Relaxed structures: AgBr

In AgBr, every Ag atom was replaced by Na, Cu or Au. Each began in the structure of AgBr, and the atoms and the lattice relaxed within its symmetry.

AgBr (Fm-3m), relaxed in revPBE+D3(BJ) (Quantum ESPRESSO):
{"group": "Fm-3m", "cell": {"a": 5.714}, "sites": [["Ag", "4a", 0, 0, 0], ["Br", "4b", 0, 0, 0.5]]}

NaBr (Fm-3m), relaxed in revPBE+D3(BJ) (Quantum ESPRESSO):
{"group": "Fm-3m", "cell": {"a": 5.899}, "sites": [["Br", "4b", 0, 0, 0.5], ["Na", "4a", 0, 0, 0]]}

CuBr (Fm-3m), unstable to distortion according to a learned potential, relaxed in revPBE+D3(BJ) (Quantum ESPRESSO):
{"group": "Fm-3m", "cell": {"a": 5.266}, "sites": [["Br", "4b", 0, 0, 0.5], ["Cu", "4a", 0, 0, 0]]}

CuBr (Fm-3m), unstable to distortion according to a learned potential, relaxed in r2SCAN+D3(BJ) (GPAW):
{"group": "Fm-3m", "cell": {"a": 5.324}, "sites": [["Br", "4b", 0, 0, 0.5], ["Cu", "4a", 0, 0, 0]]}

CuBr (Fm-3m), unstable to distortion according to a learned potential, relaxed in LDA (SIESTA):
{"group": "Fm-3m", "cell": {"a": 5.205}, "sites": [["Br", "4b", 0, 0, 0.5], ["Cu", "4a", 0, 0, 0]]}

AuBr (Fm-3m), unstable to distortion according to a learned potential, relaxed in PBEsol (VASP):
{"group": "Fm-3m", "cell": {"a": 5.629}, "sites": [["Au", "4a", 0, 0, 0], ["Br", "4b", 0, 0, 0.5]]}

AuBr (Fm-3m), unstable to distortion according to a learned potential, relaxed in revPBE+D3(BJ) (Quantum ESPRESSO):
{"group": "Fm-3m", "cell": {"a": 5.661}, "sites": [["Au", "4a", 0, 0, 0], ["Br", "4b", 0, 0, 0.5]]}

AuBr (Fm-3m), unstable to distortion according to a learned potential, relaxed in r2SCAN+D3(BJ) (GPAW):
{"group": "Fm-3m", "cell": {"a": 5.726}, "sites": [["Au", "4a", 0, 0, 0], ["Br", "4b", 0, 0, 0.5]]}

AuBr (Fm-3m), unstable to distortion according to a learned potential, relaxed in LDA (SIESTA):
{"group": "Fm-3m", "cell": {"a": 5.576}, "sites": [["Au", "4a", 0, 0, 0], ["Br", "4b", 0, 0, 0.5]]}

NaBr (Fm-3m), held on the lattice of AgBr, relaxed in revPBE+D3(BJ) (Quantum ESPRESSO):
{"group": "Fm-3m", "cell": {"a": 5.714}, "sites": [["Br", "4b", 0, 0, 0.5], ["Na", "4a", 0, 0, 0]]}

NaBr (Fm-3m), held on the lattice of AgBr, relaxed in r2SCAN+D3(BJ) (GPAW):
{"group": "Fm-3m", "cell": {"a": 5.749}, "sites": [["Br", "4b", 0, 0, 0.5], ["Na", "4a", 0, 0, 0]]}
